Relaxed structures: Fe3Si

In Fe3Si, one Fe atom in 24 (next to 4 Fe and 4 Si) was replaced by Zn, Os or Pt. All runs used one cell of 32 atoms, in which the atoms and the lattice relaxed.

Zn substituting for Fe (next to 4 Fe and 4 Si) in Fe3Si (Fm-3m), 1 in 24, spin-polarized, relaxed in PBEsol:
{"group": "F-43m", "cell": {"a": 11.085}, "sites": [["Fe", "4b", 0, 0, 0.5], ["Fe", "4c", 0.25, 0.25, 0.25], ["Fe", "4d", 0.25, 0.25, 0.75], ["Fe", "16e", 0.1242, 0.1242, 0.6242], ["Fe", "16e", 0.1267, 0.1267, 0.1267], ["Fe", "24f", 0, 0, 0.2475], ["Fe", "24g", 0.0004, 0.25, 0.75], ["Si", "16e", 0.1246, 0.1246, 0.3754], ["Si", "16e", 0.129, 0.129, 0.871], ["Zn", "4a", 0, 0, 0]]}

Zn substituting for Fe (next to 4 Fe and 4 Si) in Fe3Si (Fm-3m), 1 in 24, spin-polarized, relaxed in r2SCAN (doubtful):
{"group": "F-43m", "cell": {"a": 11.297}, "sites": [["Fe", "4b", 0, 0, 0.5], ["Fe", "4c", 0.25, 0.25, 0.25], ["Fe", "4d", 0.25, 0.25, 0.75], ["Fe", "16e", 0.1245, 0.1245, 0.6245], ["Fe", "16e", 0.1278, 0.1278, 0.1278], ["Fe", "24f", 0, 0, 0.248], ["Fe", "24g", 0.0003, 0.25, 0.25], ["Si", "16e", 0.1224, 0.1224, 0.3776], ["Si", "16e", 0.1307, 0.1307, 0.8693], ["Zn", "4a", 0, 0, 0]]}

Os substituting for Fe (next to 4 Fe and 4 Si) in Fe3Si (Fm-3m), 1 in 24, spin-polarized, relaxed in PBEsol:
{"group": "F-43m", "cell": {"a": 11.112}, "sites": [["Fe", "4b", 0, 0, 0.5], ["Fe", "4c", 0.25, 0.25, 0.25], ["Fe", "4d", 0.25, 0.25, 0.75], ["Fe", "16e", 0.1248, 0.1248, 0.6248], ["Fe", "16e", 0.1286, 0.1286, 0.1286], ["Fe", "24f", 0, 0, 0.2499], ["Fe", "24g", 0.0005, 0.25, 0.25], ["Os", "4a", 0, 0, 0], ["Si", "16e", 0.1241, 0.1241, 0.3759], ["Si", "16e", 0.1282, 0.1282, 0.8718]]}

Pt substituting for Fe (next to 4 Fe and 4 Si) in Fe3Si (Fm-3m), 1 in 24, spin-polarized, relaxed in PBEsol:
{"group": "F-43m", "cell": {"a": 11.129}, "sites": [["Fe", "4b", 0, 0, 0.5], ["Fe", "4c", 0.25, 0.25, 0.25], ["Fe", "4d", 0.25, 0.25, 0.75], ["Fe", "16e", 0.1246, 0.1246, 0.6246], ["Fe", "16e", 0.13, 0.13, 0.13], ["Fe", "24f", 0, 0, 0.2495], ["Fe", "24g", 0.0004, 0.25, 0.75], ["Pt", "4a", 0, 0, 0], ["Si", "16e", 0.1238, 0.1238, 0.3762], ["Si", "16e", 0.1292, 0.1292, 0.8708]]}

Pt substituting for Fe (next to 4 Fe and 4 Si) in Fe3Si (Fm-3m), 1 in 24, spin-polarized, relaxed in r2SCAN (doubtful):
{"group": "F-43m", "cell": {"a": 11.309}, "sites": [["Fe", "4b", 0, 0, 0.5], ["Fe", "4c", 0.25, 0.25, 0.25], ["Fe", "4d", 0.25, 0.25, 0.75], ["Fe", "16e", 0.1248, 0.1248, 0.6248], ["Fe", "16e", 0.1295, 0.1295, 0.1295], ["Fe", "24f", 0, 0, 0.25], ["Fe", "24g", 0.0002, 0.25, 0.75], ["Pt", "4a", 0, 0, 0], ["Si", "16e", 0.1237, 0.1237, 0.3763], ["Si", "16e", 0.1293, 0.1293, 0.8707]]}
